Orthorhombic KAgVO3 from first principles

The starting structure is that of CsNaTiO3 (Cmcm), with Ti replaced by V, Na replaced by Ag, and Cs replaced by K.

VASP relaxed the atoms and the lattice in PBE+U, with PBE PAW potentials (O, K_sv, V_pv, Ag), a 520 eV cutoff, Gaussian smearing of 0.05 eV, U = 3.25 eV on V d and 4×4×4 k-points along the computed cell's own vectors. r2SCAN was run once at that geometry, with no U, from the same starting spins. The spins are collinear and spin–orbit coupling is left out, so no moment has an orbital part. An atom's moment is the part within a sphere round it, so the atoms' moments needn't add up to the cell's. In a test, such moments on V to Ni lay typically 0.2 to 0.4 μB from measured ordered moments. In a test, a search of spin orders like the one below ended with antiparallel spins for three in four known antiferromagnets, and with parallel ones for seven in eight ferromagnets.

Computing times, on virtual CPUs of a shared Intel Xeon server
Method | k-points | Work | Runs | Total CPU time
PBE+U (VASP) | 4×4×4 | 1 cell of 12 atoms, relaxed | 5 | 1.8 h
r2SCAN (VASP) | 4×4×4 | 1 cell of 12 atoms, fixed geometry | 1 | 24 min
A total includes any relaxation, mostly from another method's geometry, and further runs for band edges, spin states, other properties or references, whose cells and meshes can differ.

A machine-learned potential finds that the relaxed structure, once disturbed, distorts and gains about 45 meV per atom or more. The PBE+U formation energy is against the pure elements, each relaxed by the same method but with no U on V. It includes the fitted corrections of Wang et al. (2021) that the Materials Project uses: −0.687 eV for each O and −1.700 eV for each V. In a test on known compounds, such values lay typically 0.05 eV per atom from measured enthalpies, and over 0.18 in one case of ten. It doesn't show whether the crystal is stable against other compounds.

The crystal is orthorhombic, Cmcm (No. 63), with a = 6.166 Å, b = 11.145 Å, c = 5.500 Å. These and the sites are of the conventional cell, and the computed one has 12 atoms.

Element | Site | Position | Spin moment in PBE+U (μB) | Spin moment in r2SCAN (μB)
O | 4c | 0, 0.2154, 1/4 | −0.06 | −0.06
O | 8e | 0.1998, 0, 0 | −0.02 | −0.02
K | 4c | 0, 0.7417, 1/4 | 0.00 | 0.00
V | 4c | 0, 0.0592, 1/4 | 1.07 | 1.04
Ag | 4c | 0, 0.4324, 1/4 | 0.00 | 0.00

Property | Method and value
Net spin moment of the 12-atom cell | PBE+U gives 2.00 μB, r2SCAN gives 2.00 μB
Formation energy | PBE+U gives −1.821 eV/atom
Volume | PBE+U gives 15.75 Å³ per atom

In PBE+U the state given has parallel spins, and a gap at the computed k-points. Its spins started with sizes of 3 μB on V. The crystal was first relaxed from a start with parallel spins, and two other patterns of signs were then tried at that geometry. The first state is the one given. The nearest other had antiparallel spins that cancel, and lay within 1 meV per atom of V of it, above or below. So small a difference leaves the true order open. The relaxation kept the symmetry of the atoms and their starting spins. Any distortions of under 0.02 Å were then averaged out.